Relaxed structures: Y2O2BrI

In Y2O2BrI, a fraction x of the Y atoms was replaced by La. Every composition used one cell of 12 atoms with 4 of these sites, and the atoms and the lattice relaxed.

Y2O2BrI (P4mm), relaxed in LDA (VASP):
{"group": "P4mm", "cell": {"a": 3.82, "c": 8.494}, "sites": [["Br", "1a", 0, 0, 0.815], ["I", "1b", 0.5, 0.5, 0.4797], ["O", "2c", 0, 0.5, 0.1316], ["Y", "1a", 0, 0, 0.2606], ["Y", "1b", 0.5, 0.5, 0.0014]]}

Y2O2BrI (P4mm), relaxed in SCAN+rVV10 (VASP):
{"group": "P4mm", "cell": {"a": 3.878, "c": 8.766}, "sites": [["Br", "1a", 0, 0, 0.8195], ["I", "1b", 0.5, 0.5, 0.4749], ["O", "2c", 0, 0.5, 0.1316], ["Y", "1a", 0, 0, 0.2571], ["Y", "1b", 0.5, 0.5, 0.0051]]}

Y2O2BrI (P4mm), relaxed in vdW-DF-cx (SIESTA):
{"group": "P4mm", "cell": {"a": 3.871, "c": 8.574}, "sites": [["Br", "1b", 0.5, 0.5, 0.8142], ["I", "1a", 0, 0, 0.4799], ["O", "2c", 0, 0.5, 0.1316], ["Y", "1a", 0, 0, 0.0015], ["Y", "1b", 0.5, 0.5, 0.2608]]}

LaY3O4Br2I2 (I4mm), relaxed in rVV10 (our DFT code):
{"group": "I4mm", "cell": {"a": 5.631, "c": 17.374}, "sites": [["Br", "4b", 0, 0.5, 0.4045], ["I", "2a", 0, 0, 0.2399], ["I", "2a", 0, 0, 0.7418], ["La", "2a", 0, 0, 0.9923], ["O", "8c", 0.2463, 0.2463, 0.5679], ["Y", "2a", 0, 0, 0.5051], ["Y", "4b", 0, 0.5, 0.1301]]}

LaY3O4Br2I2 (I4mm), relaxed in LDA (VASP):
{"group": "I4mm", "cell": {"a": 5.494, "c": 16.792}, "sites": [["Br", "4b", 0, 0.5, 0.4043], ["I", "2a", 0, 0, 0.2405], ["I", "2a", 0, 0, 0.7423], ["La", "2a", 0, 0, 0.9915], ["O", "8c", 0.2465, 0.2465, 0.5678], ["Y", "2a", 0, 0, 0.5036], ["Y", "4b", 0, 0.5, 0.1311]]}

LaY3O4Br2I2 (I4mm), relaxed in r2SCAN+D3(BJ)-ATM (our DFT code):
{"group": "I4mm", "cell": {"a": 5.578, "c": 17.534}, "sites": [["Br", "4b", 0, 0.5, 0.4078], ["I", "2a", 0, 0, 0.2363], ["I", "2a", 0, 0, 0.7383], ["La", "2a", 0, 0, 0.9941], ["O", "8c", 0.2462, 0.2462, 0.5678], ["Y", "2a", 0, 0, 0.5064], ["Y", "4b", 0, 0.5, 0.1289]]}

LaY3O4Br2I2 (I4mm), relaxed in HSE06+D3(BJ) (our DFT code):
{"group": "I4mm", "cell": {"a": 5.53, "c": 16.742}, "sites": [["Br", "4b", 0, 0.5, 0.4029], ["I", "2a", 0, 0, 0.2419], ["I", "2a", 0, 0, 0.7436], ["La", "2a", 0, 0, 0.9909], ["O", "8c", 0.2464, 0.2464, 0.5678], ["Y", "2a", 0, 0, 0.5036], ["Y", "4b", 0, 0.5, 0.1313]]}

LaYO2BrI (Imm2), relaxed in rVV10 (our DFT code):
{"group": "Imm2", "cell": {"a": 5.717, "b": 5.73, "c": 17.281}, "sites": [["Br", "2b", 0, 0.5, 0.0968], ["Br", "2b", 0, 0.5, 0.5949], ["I", "2a", 0, 0, 0.2543], ["I", "2a", 0, 0, 0.7562], ["La", "2a", 0, 0, 0.0089], ["La", "2b", 0, 0.5, 0.3623], ["O", "8e", 0.2498, 0.2582, 0.9344], ["Y", "2a", 0, 0, 0.4959], ["Y", "2b", 0, 0.5, 0.8734]]}

LaYO2BrI (Imm2), relaxed in LDA (VASP):
{"group": "Imm2", "cell": {"a": 5.579, "b": 5.59, "c": 16.643}, "sites": [["Br", "2b", 0, 0.5, 0.0971], ["Br", "2b", 0, 0.5, 0.5953], ["I", "2a", 0, 0, 0.2534], ["I", "2a", 0, 0, 0.7552], ["La", "2a", 0, 0, 0.0101], ["La", "2b", 0, 0.5, 0.3615], ["O", "8e", 0.2498, 0.2579, 0.9345], ["Y", "2a", 0, 0, 0.4976], ["Y", "2b", 0, 0.5, 0.872]]}

LaYO2BrI (Imm2), relaxed in r2SCAN+D3(BJ)-ATM (our DFT code):
{"group": "Imm2", "cell": {"a": 5.662, "b": 5.675, "c": 17.477}, "sites": [["Br", "2b", 0, 0.5, 0.0933], ["Br", "2b", 0, 0.5, 0.5914], ["I", "2a", 0, 0, 0.2582], ["I", "2a", 0, 0, 0.76], ["La", "2a", 0, 0, 0.0069], ["La", "2b", 0, 0.5, 0.3638], ["O", "8e", 0.2498, 0.2584, 0.9344], ["Y", "2a", 0, 0, 0.4944], ["Y", "2b", 0, 0.5, 0.8746]]}

LaYO2BrI (Imm2), relaxed in SCAN+rVV10 (VASP):
{"group": "Imm2", "cell": {"a": 5.661, "b": 5.671, "c": 17.296}, "sites": [["Br", "2b", 0, 0.5, 0.0942], ["Br", "2b", 0, 0.5, 0.5923], ["I", "2a", 0, 0, 0.2566], ["I", "2a", 0, 0, 0.7586], ["La", "2a", 0, 0, 0.0072], ["La", "2b", 0, 0.5, 0.3639], ["O", "8e", 0.2498, 0.2579, 0.9345], ["Y", "2a", 0, 0, 0.4955], ["Y", "2b", 0, 0.5, 0.874]]}

LaYO2BrI (Imm2), relaxed in HSE06+D3(BJ) (our DFT code):
{"group": "Imm2", "cell": {"a": 5.618, "b": 5.631, "c": 16.579}, "sites": [["Br", "2b", 0, 0.5, 0.0986], ["Br", "2b", 0, 0.5, 0.5969], ["I", "2a", 0, 0, 0.2522], ["I", "2a", 0, 0, 0.7538], ["La", "2a", 0, 0, 0.0107], ["La", "2b", 0, 0.5, 0.3609], ["O", "8e", 0.2498, 0.2582, 0.9344], ["Y", "2a", 0, 0, 0.4976], ["Y", "2b", 0, 0.5, 0.8719]]}

LaYO2BrI (Imm2), relaxed in vdW-DF-cx (SIESTA):
{"group": "Imm2", "cell": {"a": 5.665, "b": 5.677, "c": 16.74}, "sites": [["Br", "2b", 0, 0.5, 0.0981], ["Br", "2b", 0, 0.5, 0.596], ["I", "2a", 0, 0, 0.2528], ["I", "2a", 0, 0, 0.7545], ["La", "2a", 0, 0, 0.0104], ["La", "2b", 0, 0.5, 0.3612], ["O", "8e", 0.2498, 0.2589, 0.9345], ["Y", "2a", 0, 0, 0.4978], ["Y", "2b", 0, 0.5, 0.8717]]}

La3YO4Br2I2 (I4mm), relaxed in rVV10 (our DFT code):
{"group": "I4mm", "cell": {"a": 5.814, "c": 16.976}, "sites": [["Br", "2a", 0, 0, 0.4009], ["Br", "2a", 0, 0, 0.903], ["I", "4b", 0, 0.5, 0.2469], ["La", "2a", 0, 0, 0.1387], ["La", "4b", 0, 0.5, 0.4932], ["O", "8c", 0.2455, 0.2455, 0.5674], ["Y", "2a", 0, 0, 0.6274]]}

La3YO4Br2I2 (I4mm), relaxed in LDA (VASP):
{"group": "I4mm", "cell": {"a": 5.681, "c": 16.22}, "sites": [["Br", "2a", 0, 0, 0.4], ["Br", "2a", 0, 0, 0.9022], ["I", "4b", 0, 0.5, 0.2487], ["La", "2a", 0, 0, 0.1398], ["La", "4b", 0, 0.5, 0.4912], ["O", "8c", 0.2457, 0.2457, 0.5673], ["Y", "2a", 0, 0, 0.6289]]}

La3YO4Br2I2 (I4mm), relaxed in r2SCAN+D3(BJ)-ATM (our DFT code):
{"group": "I4mm", "cell": {"a": 5.756, "c": 17.199}, "sites": [["Br", "2a", 0, 0, 0.4042], ["Br", "2a", 0, 0, 0.9063], ["I", "4b", 0, 0.5, 0.243], ["La", "2a", 0, 0, 0.1372], ["La", "4b", 0, 0.5, 0.4952], ["O", "8c", 0.2454, 0.2454, 0.5673], ["Y", "2a", 0, 0, 0.6262]]}

La3YO4Br2I2 (I4mm), relaxed in HSE06+D3(BJ) (our DFT code):
{"group": "I4mm", "cell": {"a": 5.719, "c": 16.186}, "sites": [["Br", "2a", 0, 0, 0.3986], ["Br", "2a", 0, 0, 0.9008], ["I", "4b", 0, 0.5, 0.2498], ["La", "2a", 0, 0, 0.1403], ["La", "4b", 0, 0.5, 0.491], ["O", "8c", 0.2455, 0.2455, 0.5674], ["Y", "2a", 0, 0, 0.629]]}

La2O2BrI (P4mm), relaxed in r2SCAN+D3(BJ) (our DFT code):
{"group": "P4mm", "cell": {"a": 4.131, "c": 8.422}, "sites": [["Br", "1a", 0, 0, 0.807], ["I", "1b", 0.5, 0.5, 0.4949], ["La", "1a", 0, 0, 0.2705], ["La", "1b", 0.5, 0.5, 0.9861], ["O", "2c", 0, 0.5, 0.1306]]}

La2O2BrI (P4mm), relaxed in rVV10 (our DFT code):
{"group": "P4mm", "cell": {"a": 4.174, "c": 8.377}, "sites": [["Br", "1b", 0.5, 0.5, 0.8018], ["I", "1a", 0, 0, 0.5003], ["La", "1a", 0, 0, 0.9835], ["La", "1b", 0.5, 0.5, 0.2727], ["O", "2c", 0, 0.5, 0.1308]]}

La2O2BrI (P4mm), relaxed in LDA (VASP):
{"group": "P4mm", "cell": {"a": 4.082, "c": 7.972}, "sites": [["Br", "1b", 0.5, 0.5, 0.7995], ["I", "1a", 0, 0, 0.5044], ["La", "1a", 0, 0, 0.9791], ["La", "1b", 0.5, 0.5, 0.2757], ["O", "2c", 0, 0.5, 0.1306]]}

La2O2BrI (P4mm), relaxed in r2SCAN+D3(BJ)-ATM (our DFT code):
{"group": "P4mm", "cell": {"a": 4.131, "c": 8.506}, "sites": [["Br", "1b", 0.5, 0.5, 0.8088], ["I", "1a", 0, 0, 0.4926], ["La", "1a", 0, 0, 0.9876], ["La", "1b", 0.5, 0.5, 0.2695], ["O", "2c", 0, 0.5, 0.1307]]}

La2O2BrI (P4mm), relaxed in SCAN+rVV10 (VASP):
{"group": "P4mm", "cell": {"a": 4.126, "c": 8.438}, "sites": [["Br", "1b", 0.5, 0.5, 0.8071], ["I", "1a", 0, 0, 0.4948], ["La", "1a", 0, 0, 0.987], ["La", "1b", 0.5, 0.5, 0.2697], ["O", "2c", 0, 0.5, 0.1306]]}

La2O2BrI (P4mm), relaxed in HSE06+D3(BJ) (our DFT code):
{"group": "P4mm", "cell": {"a": 4.109, "c": 7.964}, "sites": [["Br", "1a", 0, 0, 0.7965], ["I", "1b", 0.5, 0.5, 0.506], ["La", "1a", 0, 0, 0.2765], ["La", "1b", 0.5, 0.5, 0.9789], ["O", "2c", 0, 0.5, 0.1309]]}
